Relaxed structures: LuCo

The crystal structure of LuCo was changed from Cmcm to CuPt type or CsCl type. The composition was held, and the atoms and the lattice relaxed within each structure's symmetry.

LuCo (Cmcm), relaxed in MS-PBEl (VASP):
{"group": "Cmcm", "cell": {"a": 3.946, "b": 9.859, "c": 3.748}, "sites": [["Co", "4c", 0, 0.4403, 0.75], ["Lu", "4c", 0, 0.1455, 0.75]]}

LuCo (R-3m), spin-polarized, unstable to distortion according to a learned potential, relaxed in PBEsol (VASP):
{"group": "R-3m", "cell": {"a": 3.294, "c": 11.273}, "sites": [["Co", "3b", 0, 0, 0.5], ["Lu", "3a", 0, 0, 0]]}

LuCo (R-3m), spin-polarized, unstable to distortion according to a learned potential, relaxed in MS-PBEl (VASP):
{"group": "R-3m", "cell": {"a": 3.307, "c": 11.912}, "sites": [["Co", "3b", 0, 0, 0.5], ["Lu", "3a", 0, 0, 0]]}

LuCo (Pm-3m), spin-polarized, relaxed in PBEsol (VASP):
{"group": "Pm-3m", "cell": {"a": 3.209}, "sites": [["Co", "1b", 0.5, 0.5, 0.5], ["Lu", "1a", 0, 0, 0]]}

LuCo (Pm-3m), spin-polarized, relaxed in MS-PBEl (VASP):
{"group": "Pm-3m", "cell": {"a": 3.256}, "sites": [["Co", "1b", 0.5, 0.5, 0.5], ["Lu", "1a", 0, 0, 0]]}
